Tetragonal Ti3Ru2Cu from first principles

This crystal was built from Ti3Ru2Cu (P4/mmm) by rearranging the Cu and Ru atoms into a pattern of space group I4/mmm.

Structure relaxed by r2SCAN in the program VASP. Also run on that structure: LDA (GPAW). Relaxed separately: PBEsol (VASP) and the machine-learned potential PET-OMAD-S.

Computing times, on virtual CPUs of a shared Intel Xeon server
Method | k-points | One run
r2SCAN (VASP) | 8×8×8 | not given
r2SCAN (GPAW) | 8×8×8 | 29 min on 8 CPUs
PBEsol (VASP) | 8×8×8 | not given
LDA (GPAW) | 8×8×8 | 16 min on 8 CPUs
MVS (VASP) | 8×8×8 | not given
rSCAN (VASP) | 8×8×8 | not given
PET-OMAD-S | n/a | under 1 s on 1 CPU
One run is the wall time to compute the 12-atom cell from scratch, at fixed geometry with those k-points, plus any analysis of its bands, orbitals and charges, which differs between methods.

The density of states is a broadened average over interpolated bands, and can be 20% or more from the value at the Fermi level itself. The k-mesh alone can make changes of about 3% in the density of states, so its trend here is hardly resolved.

Property | r2SCAN | PBEsol | PET-OMAD-S | LDA
Formation energy (eV/atom) | −0.555 | −0.492 | −0.476 | n/a
Volume per atom (Å³) | 14.44 | 14.10 | 14.12 | n/a
Bulk modulus (GPa) | n/a | n/a | 178 | n/a
Density of states within 0.4 eV of E_F (states/eV per atom) | 0.64 | 0.70 | n/a | 0.72

It has no band gap in r2SCAN, and the states at the Fermi level are mainly Ti d.

At 0 K, PET-OMAD-S finds no imaginary vibration in a supercell of 48 atoms. In r2SCAN another ordering, of space group P4/mmm, lies 16 meV/atom lower.

data_Ti3Ru2Cu
_symmetry_space_group_name_H-M 'I4/mmm'
_symmetry_Int_Tables_number 139
_cell_length_a 4.337
_cell_length_b 4.337
_cell_length_c 18.423
_cell_angle_alpha 90
_cell_angle_beta 90
_cell_angle_gamma 90
loop_
_atom_site_label
_atom_site_fract_x
_atom_site_fract_y
_atom_site_fract_z
Ti1 0 0.5 0.0829
Ti2 0 0.5 0.25
Cu1 0 0 0.334
Ru1 0 0 0.1678
Ru2 0 0 0.5
Ru3 0 0 0